Orthorhombic CuScSnSe4 from first principles

This crystal was derived from CuAlSnSe4 (Imma) by replacing Al by Sc.

We optimised the atoms and lattice with plane-wave r2SCAN in VASP, keeping the symmetry. For comparison we relaxed it with PBEsol (VASP) and the machine-learned potential PET-OMat-S.

Computing times, on virtual CPUs of a shared Intel Xeon server
Method | k-points | One run
r2SCAN (VASP) | 6×6×6 | 8.7 min on 16 CPUs
PBEsol (VASP) | 6×6×6 | 3.2 min on 8 CPUs
PET-OMat-S | n/a | under 1 s on 1 CPU
One run is the wall time to compute the 14-atom cell from scratch, at fixed geometry with those k-points, plus any analysis of its bands, orbitals and charges, which differs between methods.

Optical values are for the mean permittivity over polarisations, from direct transitions, broadened by 0.1 eV or more, and lack excitons, local fields and phonons. They have a k-mesh of their own (8×8×8), which can leave them a few per cent off. In tests on known crystals, the index and extinction at 193 nm were typically 0.1 off, and at times 0.6.

The crystal is orthorhombic (Imma). Its primitive cell in extended XYZ format, in Å:
14
Lattice="-3.8489 3.9285 5.495 3.8489 -3.9285 5.495 3.8489 3.9285 -5.495" pbc="T T T"
Sc 1.924 -1.964 2.748
Sc 1.924 1.964 -2.748
Cu 3.849 1.964 1.48
Cu 0 1.964 4.015
Se 0 4 2.725
Se 3.849 -0.071 2.77
Se 3.849 3.857 -2.77
Se 0 0.071 8.266
Se 1.936 -1.964 5.481
Se 1.913 5.893 0.014
Se 1.913 1.964 -0.014
Se 1.936 1.964 5.509
Sn 0 3.928 0
Sn 0 0 0

Sc has 6 Se at 2.70 to 2.73 Å; Cu has 4 Se at 2.41 to 2.45 Å; Sn has 6 Se at 2.73 to 2.74 Å.

At 0 K, PET-OMat-S finds no imaginary vibration at the zone centre.

Formation energy (eV/atom): r2SCAN gives −0.929, PBEsol gives −0.784, PET-OMat-S gives −0.782
Volume per atom (Å³): r2SCAN gives 23.74, PBEsol gives 23.16, PET-OMat-S gives 24.29
Reflectance at 589 nm (%): r2SCAN gives 31.9, PBEsol gives 36.6
Refractive index at 589 nm: r2SCAN gives 3.23, PBEsol gives 3.40
Extinction coefficient at 193 nm: r2SCAN gives 2.03, PBEsol gives 1.99
Bulk modulus (GPa): PET-OMat-S gives 58

It has no band gap in r2SCAN.